Relaxed structures: AlAsO4

In AlAsO4, every As atom was replaced by P or Bi. Each began in the structure of AlAsO4, and the atoms and the lattice relaxed within its symmetry.

AlPO4 (I-4), held on the lattice of AlAsO4, relaxed in PBEsol (VASP) (doubtful):
{"group": "I-4", "cell": {"a": 5.122, "c": 7.566}, "sites": [["Al", "2a", 0, 0, 0], ["O", "8g", 0.0756, 0.7329, 0.1335], ["P", "2c", 0, 0.5, 0.25]]}
